Relaxed structures: RhSeSO8

In RhSeSO8, every Rh atom was replaced by Cr or Ir. Each began in the structure of RhSeSO8, and the atoms and the lattice relaxed within its symmetry.

RhSeSO8 (Cm), spin-polarized, relaxed in r2SCAN+D3(BJ) (VASP) (doubtful: it relaxed to a cell whose proportions differ from the given one's by over 8%):
{"group": "Cm", "cell": {"a": 9.484, "b": 6.721, "c": 4.672, "beta": 100.83}, "sites": [["O", "2a", 0.152, 0.5, 0.2432], ["O", "2a", 0.1713, 0, 0.2915], ["O", "2a", 0.3283, 0.5, 0.6707], ["O", "2a", 0.3737, 0, 0.7646], ["O", "4b", 0.1042, 0.1846, 0.7828], ["O", "4b", 0.3821, 0.3278, 0.2335], ["Rh", "2a", 0.496, 0.5, 0.996], ["S", "2a", 0.3022, 0.5, 0.342], ["Se", "2a", 0.204, 0, 0.6595]]}

CrSeSO8 (Cm), spin-polarized, relaxed in r2SCAN+D3(BJ) (VASP):
{"group": "Cm", "cell": {"a": 9.062, "b": 6.948, "c": 4.596, "beta": 98.63}, "sites": [["Cr", "2a", 0.4954, 0.5, 0.9952], ["O", "2a", 0.142, 0.5, 0.2608], ["O", "2a", 0.1674, 0, 0.288], ["O", "2a", 0.3333, 0.5, 0.6754], ["O", "2a", 0.3841, 0, 0.7523], ["O", "4b", 0.1056, 0.1781, 0.787], ["O", "4b", 0.3802, 0.3343, 0.2264], ["S", "2a", 0.2981, 0.5, 0.3464], ["Se", "2a", 0.2081, 0, 0.655]]}

IrSeSO8 (Cm), spin-polarized, unstable to distortion according to a learned potential, relaxed in r2SCAN+D3(BJ) (VASP):
{"group": "Cm", "cell": {"a": 9.666, "b": 6.642, "c": 4.699, "beta": 101.3}, "sites": [["Ir", "2a", 0.4961, 0.5, 0.9961], ["O", "2a", 0.1558, 0.5, 0.2432], ["O", "2a", 0.1703, 0, 0.2905], ["O", "2a", 0.3287, 0.5, 0.671], ["O", "2a", 0.37, 0, 0.7625], ["O", "4b", 0.1042, 0.1865, 0.7832], ["O", "4b", 0.3823, 0.3258, 0.2344], ["S", "2a", 0.3033, 0.5, 0.3415], ["Se", "2a", 0.203, 0, 0.6599]]}
